Computed properties of Ta3Ti3WIr5 (Cmmm)

Ta3Ti3WIr5 was built from Ti6WIr5 (Cmmm) by making a 2 + 2 superlattice of Ti and Ta (001) planes.

Structure relaxed by r2SCAN in our DFT code. Also run on that structure: PBEsol+SOC (our DFT code). Relaxed separately: the hybrid HSE06 (our DFT code) and PBEsol (VASP).

Computing times, on virtual CPUs of a shared AMD EPYC server
Method | k-points | One run
r2SCAN (our DFT code) | 7×7×3 | 2.1 min on 2 CPUs
r2SCAN (VASP) | 7×7×3 | not given
PBEsol (VASP) | 7×7×3 | not given
PBEsol+SOC (our DFT code) | 7×7×3 | 78 s on 8 CPUs
r2SCAN+SOC (our DFT code) | 7×7×3 | 2 min on 8 CPUs
HSE06 (our DFT code) | 7×7×3 | 97 s on 16 CPUs
One run is the wall time to compute the 24-atom cell from scratch, at fixed geometry with those k-points, plus any analysis of its bands, orbitals and charges, which differs between methods.

HSE06 tends to make a metal's bands too wide and its moments too large, so a GGA is often nearer to measurement. The density of states is a broadened average over interpolated bands, and can be 20% or more from the value at the Fermi level itself.

Property | r2SCAN | HSE06 | PBEsol | PBEsol+SOC
Formation energy (eV/atom) | −0.646 | −0.721 | −0.587 | n/a
Volume per atom (Å³) | 15.52 | 15.42 | 15.28 | n/a
Density of states within 0.4 eV of E_F (states/eV per atom) | 0.68 | 0.46 | 0.73 | 0.75

It has no band gap in r2SCAN, and the states at the Fermi level are mainly Ta d and Ir d. It has none in HSE06 either.

At 0 K, the machine-learned potential SevenNet-0 finds no imaginary vibration in a supercell of 48 atoms.

data_Ta3Ti3WIr5
_symmetry_space_group_name_H-M 'Cmmm'
_symmetry_Int_Tables_number 65
_cell_length_a 4.252
_cell_length_b 12.793
_cell_length_c 13.697
_cell_angle_alpha 90
_cell_angle_beta 90
_cell_angle_gamma 90
loop_
_atom_site_label
_atom_site_fract_x
_atom_site_fract_y
_atom_site_fract_z
Ta1 0 0 0.1339
Ti1 0 0 0.3775
Ta2 0 0.3304 0.1344
Ti2 0 0.3353 0.3807
W1 0 0.5 0.2613
Ir1 0 0.5 0
Ir2 0 0.5 0.5
Ir3 0 0.1708 0.2721
Ir4 0 0.1645 0
Ir5 0 0.1669 0.5